Ti2Ru3Bi2 (R3m)

Ti2Ru3Bi2 was derived from Ti2Ru3Sb2 (R3m) by replacing Sb by Bi.

Our DFT code relaxed the cell in HSE06, with our DFT code's soft PAW datasets, plane waves to 420 eV, Gaussian smearing of 0.02 eV. A copy was also relaxed with r2SCAN (our DFT code), r2SCAN+SOC (our DFT code) and the machine-learned potential PET-MAD-S 1.6.

Computing times, on virtual CPUs of a shared AMD EPYC server
Method | k-points | One run
HSE06 (our DFT code) | 7×7×7 | 68 s on 6 CPUs
r2SCAN (our DFT code) | 7×7×7 | 59 s on 1 CPU
r2SCAN+SOC (our DFT code) | 7×7×7 | 1.7 min on 1 CPU
mTASK (VASP) | 7×7×7 | not given
DD-PBE0 (VASP) | 4×4×4 | not given
PET-MAD-S 1.6 | n/a | under 1 s on 1 CPU
One run is the wall time to compute the 7-atom cell from scratch, at fixed geometry with those k-points, plus any analysis of its bands, orbitals and charges, which differs between methods. One run of DD-PBE0 (VASP) leaves out the run for its permittivity.

Property | Method and value
Band gap (eV) | HSE06 gives 0.94, r2SCAN gives 0.48, r2SCAN+SOC gives 0.46
Formation energy (eV/atom) | HSE06 gives −0.446, r2SCAN gives −0.279, r2SCAN+SOC gives −0.227, PET-MAD-S 1.6 gives −0.266
Volume per atom (Å³) | HSE06 gives 17.45, r2SCAN gives 17.79, r2SCAN+SOC gives 17.77, PET-MAD-S 1.6 gives 17.84
Bulk modulus (GPa) | PET-MAD-S 1.6 gives 168
Harmonic-mean electron mass (m_e) | r2SCAN gives 0.785, r2SCAN+SOC gives 0.824
Harmonic-mean hole mass (m_e) | r2SCAN gives 0.49, r2SCAN+SOC gives 0.53
Shear modulus (GPa) | PET-MAD-S 1.6 gives 66
Debye temperature from elasticity (K) | PET-MAD-S 1.6 gives 315

mTASK in the program VASP disagrees on the harmonic-mean electron mass, giving 0.485 m_e.

At 0 K, HSE06 finds no imaginary vibration at the zone centre.

The crystal is trigonal (R3m). Its primitive cell in extended XYZ format, in Å:
7
Lattice="2.2182 3.8421 0 -2.2182 3.8421 0 0 -2.5614 7.1644" pbc="T T T"
Ti 0 0 0.03
Ti 0 2.561 3.729
Ru 0 5.123 4.486
Ru 0 2.561 1.06
Ru 0 0 2.749
Bi 0 5.123 1.712
Bi 0 0 5.548